Relaxed structures: Te

Hydrostatic pressure was applied to Te. The atoms and the lattice relaxed at each pressure.

Te (P3121), at 1.5 GPa, relaxed in PBE+D3(BJ):
{"group": "P3_121", "cell": {"a": 4.235, "c": 5.965}, "sites": [["Te", "3a", 0, 0.2911, "2/3"]]}

Te (P3121), at 6 GPa, relaxed in PBE+D3(BJ):
{"group": "P3_121", "cell": {"a": 4.066, "c": 5.957}, "sites": [["Te", "3a", 0, 0.3038, "2/3"]]}
